Computed properties of LaTlSe2 (R-3m)

LaTlSe2 was built from ScTlSe2 (R-3m) by replacing Sc by La.

How was it computed?
VASP relaxed the cell in r2SCAN, with PBE PAW potentials (Se, La, Tl_d), a 500 eV cutoff, Gaussian smearing of 0.02 eV. That geometry also served for the hybrid HSE06 (VASP). A copy was also relaxed with PBEsol (VASP).

Computing times, on virtual CPUs of a shared Intel Xeon server
Method | k-points | One run
r2SCAN (VASP) | 8×8×8 | not given
r2SCAN (GPAW) | 8×8×8 | 11 min on 8 CPUs
PBEsol (VASP) | 8×8×8 | not given
mBJ (VASP) | 8×8×8 | not given
HSE06 (VASP) | 5×5×5 | not given
One run is the wall time to compute the 4-atom cell from scratch, at fixed geometry with those k-points, plus any analysis of its bands, orbitals and charges, which differs between methods.

Spin-orbit coupling is left out of the properties listed below, though the crystal holds Tl.

Where are the atoms?
data_LaTlSe2
_symmetry_space_group_name_H-M 'R-3m'
_symmetry_Int_Tables_number 166
_cell_length_a 4.414
_cell_length_b 4.414
_cell_length_c 23.005
_cell_angle_alpha 90
_cell_angle_beta 90
_cell_angle_gamma 120
loop_
_atom_site_label
_atom_site_fract_x
_atom_site_fract_y
_atom_site_fract_z
La1 0 0 0
Se1 0 0 0.2625
Tl1 0 0 0.5

La has 6 Se at 3.02 Å; Tl has 6 Se at 3.37 Å.

What does the calculation predict?
Property | Method and value
Band gap (eV) | r2SCAN gives 2.00, HSE06 gives 2.22, PBEsol gives 1.44
Formation energy (eV/atom) | r2SCAN gives −1.675, PBEsol gives −1.394
Volume per atom (Å³) | r2SCAN gives 32.35, PBEsol gives 30.79
Mean static permittivity | PBEsol gives 21.2
Bulk modulus (GPa) | r2SCAN gives 39, PBEsol gives 41
Harmonic-mean electron mass (m_e) | r2SCAN gives 1.255, PBEsol gives 1.016

In r2SCAN the gap is indirect; the valence edge is mainly Se p and Tl s; the conduction edge is mainly La d.

What is known of its stability?
At 0 K, PBEsol finds no imaginary vibration at the zone centre.